Computed properties of Sb2SnTe5 (P1)

This crystal was modelled from Sb2SnSe5 (P1) by replacing Se by Te.

Method
VASP relaxed the cell in HSE06+D3, with PBE PAW potentials (Sn_d, Sb_GW, Te_GW), a 450 eV cutoff, Gaussian smearing of 0.02 eV, 25% exact exchange screened at 0.2 1/Å, and energies, forces and stresses corrected to twice the k-points along each axis by r2SCAN's change. That geometry also served for r2SCAN (VASP). A copy was also relaxed with r2SCAN+D3(BJ) (VASP).

Computing times, on virtual CPUs of a shared Intel Xeon server
Method | k-points | One run
HSE06+D3 (VASP) | 3×3×3 | 12 min on 16 CPUs
r2SCAN+D3(BJ) (VASP) | 4×5×4 | 3.5 min on 2 CPUs
r2SCAN (VASP) | 4×5×4 | 11 min on 1 CPU
MS-B86bl (VASP) | 4×5×4 | 8.7 min on 1 CPU
SCAN0 (VASP) | 3×3×3 | 6.4 min on 16 CPUs
One run is the wall time to compute the 8-atom cell from scratch, at fixed geometry with those k-points, plus any analysis of its bands, orbitals and charges, which differs between methods. Semilocal runs correct the energies, forces and stresses of HSE06+D3 (VASP) for a coarse k-mesh, and a single run's time leaves them out.

Spin-orbit coupling is left out of the properties listed below, though the crystal holds Sb and Te. HSE06+D3 (VASP): In tests on layered crystals, this functional mostly had a layer's own lattice within 1%, but put the layers 2 to 3% too far apart. The HSE06+D3 k-mesh is coarse, which can put its gap about 0.05 eV off.

Structure
The crystal is triclinic (P1). Its primitive cell in extended XYZ format, in Å:
8
Lattice="7.3006 -0.0209 -0.118 -1.9262 6.7401 -0.1825 -0.4885 -3.7296 6.5992" pbc="T T T"
Te 1.496 -0.971 4.748
Te 2.362 0.324 1.387
Te 3.918 4.967 1.378
Te 5.329 -1.597 6.095
Te 5.397 1.698 3.796
Sn 4.904 2.855 6.27
Sb -0.948 3.959 2.442
Sb 3.085 -3.13 5.471

Properties
Property | HSE06+D3 | r2SCAN+D3(BJ) | r2SCAN
Band gap (eV) | 1.15 | 0.62 | 0.78
Formation energy (eV/atom) | n/a | −0.035 | n/a
Volume per atom (Å³) | 39.78 | 38.80 | n/a
Harmonic-mean electron mass (m_e) | n/a | 0.456 | n/a

In HSE06+D3 the gap is indirect; the valence edge is mainly Te p. SCAN0 typically makes a semiconductor's gap 0.7 eV too wide. The hybrid SCAN0 in the program VASP disagrees on the band gap, giving 1.88 eV. Rev-vdW-DF2 in the program VASP disagrees on the band gap, giving 0.19 eV. The machine-learned potential SevenNet-l3i5+D3(BJ) has no result, as it relaxes the crystal to another structure.